Orthorhombic GaB2N3 from first principles

This crystal was derived from BN (P-6m2) by replacing 33.3% of the B by Ga in an ordered pattern.

Structure relaxed by r2SCAN+rVV10 in the program VASP. Also run on that structure: the hybrid HSE06 (VASP). Relaxed separately: rev-vdW-DF2 (Quantum ESPRESSO).

Computing times, on virtual CPUs of a shared Intel Xeon server
Method | k-points | One run
r2SCAN+rVV10 (VASP) | 7×7×4 | not given
rev-vdW-DF2 (Quantum ESPRESSO) | 7×7×4 | 3.1 min on 6 CPUs
GLLB-SC (GPAW) | 7×7×4 | not given
mTASK (VASP) | 7×7×4 | not given
DD-r2SCANH (VASP) | 4×4×2 | not given
HSE06 (VASP) | 4×4×3 | not given
RPA@r2SCAN (VASP) | n/a | not given
HSE06+BSE (VASP) | 7×7×4 | not given
One run is the wall time to compute the 12-atom cell from scratch, at fixed geometry with those k-points, plus any analysis of its bands, orbitals and charges, which differs between methods. One run of DD-r2SCANH (VASP) leaves out the run for its permittivity. Semilocal runs correct the energies, forces and stresses of HSE06 (VASP) for a coarse k-mesh, and a single run's time leaves them out. The time of a method with +BSE in its name includes its semilocal bands and screening, but not the run whose gap it borrows. The RPA's time for a cell covers about twenty starts of its program, on the primitive cell and several k-meshes, which count as one run.

The HSE06 k-mesh is coarse, which can put its gap about 0.05 eV off.

Band gap (eV): r2SCAN+rVV10 gives 3.76, HSE06 gives 4.48, rev-vdW-DF2 gives 3.23
Formation energy (eV/atom): r2SCAN+rVV10 gives −0.978, rev-vdW-DF2 gives −0.887
Volume per atom (Å³): r2SCAN+rVV10 gives 10.09, rev-vdW-DF2 gives 10.34
Harmonic-mean electron mass (m_e): r2SCAN+rVV10 gives 0.557, HSE06 gives 0.542
Harmonic-mean hole mass (m_e): r2SCAN+rVV10 gives 2.10, HSE06 gives 1.91

In r2SCAN+rVV10 the gap is indirect; the valence edge is mainly N p; the conduction edge is mainly B p. GLLB-SC in the program GPAW disagrees on the band gap, giving 5.99 eV. Excitons were added by the Bethe-Salpeter equation (HSE06+BSE, in VASP), on r2SCAN bands moved rigidly to the gap of HSE06. A supercell's folded zone can make an indirect gap and its exciton count as direct. In tests, such excitons' binding energies lay 10 to 90% above those of published calculations. The ions are held still. In a polar crystal their screening weakens the real binding, at times severalfold if it is well under 1 eV. The equation's k-mesh and limited bands can put its refractive index 5% off, or 10% near the absorption edge. HSE06's gap is often 1 to 3 eV too narrow in a wide-gap crystal, and about 1 eV in a thin film, which puts the excitons too low by as much, and an index up to 15% too high. In HSE06+BSE, the lowest direct exciton's binding energy is 0.47 eV, the lowest bright exciton's energy is 4.07 eV and the mean refractive index at 589 nm is 2.27. The binding energy counts from the smallest direct gap, and that exciton is bright.

The RPA's numerical error is about 5 meV per atom in a crystal with a clear gap and 15 in one without, or at times three times that, so it doesn't resolve smaller differences. In RPA@r2SCAN (VASP), at the r2SCAN+rVV10 geometry, this crystal's formation energy from the elements is −0.839 eV/atom.

The crystal is orthorhombic (Amm2). Its primitive cell in extended XYZ format, in Å:
12
Lattice="4.0821 2.3548 0 4.0821 -2.3548 0 0 0 -6.2998" pbc="T T T"
Ga 4.082 2.242 0
Ga 4.082 -0.665 -3.15
B 2.717 -0.108 0
B 5.448 -0.108 0
B 6.794 -0.68 -3.15
B 1.37 -0.68 -3.15
N 4.082 2.21 -3.15
N 2.5 0.235 -3.15
N 5.665 0.235 -3.15
N 1.58 0.807 0
N 4.082 0.416 0
N 6.585 0.807 0

Ga has 3 N at 1.82 to 1.83 Å; B has 3 N at 1.45 to 1.47 Å.